Ti4PtS10 (C2/m)

Ti4PtS10 was derived from Sn4PtS10 (C2/m; itself made from SnS2 by substitution) by replacing Sn by Ti.

Structure relaxed by r2SCAN+rVV10 in the program VASP. Also run on that structure: G0W0@r2SCAN (VASP). Relaxed separately: rev-vdW-DF2 (VASP).

Computing times, on virtual CPUs of a shared Intel Xeon server
Method | k-points | One run
r2SCAN+rVV10 (VASP) | 8×5×8 | 6.1 min on 16 CPUs
rev-vdW-DF2 (VASP) | 8×5×8 | 4 min on 16 CPUs
G0W0@r2SCAN (VASP) | 3×2×3 | 24 min on 16 CPUs
evGW@r2SCAN (VASP) | 3×2×3 | 49 min on 16 CPUs
One run is the wall time to compute the 15-atom cell from scratch, at fixed geometry with those k-points, plus any analysis of its bands, orbitals and charges, which differs between methods.

The G0W0@r2SCAN gap is rough, as its basis and k-mesh aren't fully converged. Spin-orbit coupling is left out of the properties listed below, though the crystal holds Pt. The formation energy's elemental references include the S8 molecule.

Monoclinic, C2/m (No. 12), with a = 29.269 Å, b = 3.448 Å, c = 5.736 Å, β = 90.6°
S 4i (0.1665, 0, 0.748), 4i (0.6318, 0, 0.233), 4i (0.2326, 0, 0.242), 4i (0.0329, 0, 0.236), 4i (0.4355, 0, 0.259)
Ti 4i (0.9013, 0, 0.016), 4i (0.3005, 0, 0.003)
Pt 2b (0, 1/2, 0)

Ti has 6 S at 2.41 to 2.43 Å; Pt has 6 S at 2.39 to 2.41 Å.

Property | r2SCAN+rVV10 | G0W0@r2SCAN | rev-vdW-DF2
Band gap (eV) | 0.37 | 0.94 | 0.05
Formation energy (eV/atom) | −1.346 | n/a | −1.246
Volume per atom (Å³) | 19.29 | n/a | 18.84
Harmonic-mean electron mass (m_e) | 0.845 | n/a | n/a
Harmonic-mean hole mass (m_e) | 0.34 | n/a | n/a

In r2SCAN+rVV10 the gap is indirect; the valence edge is mainly S p; the conduction edge is mainly Ti d. evGW@r2SCAN tends to overestimate gaps. The self-consistent evGW@r2SCAN in the program VASP gives a band gap of 1.22 eV.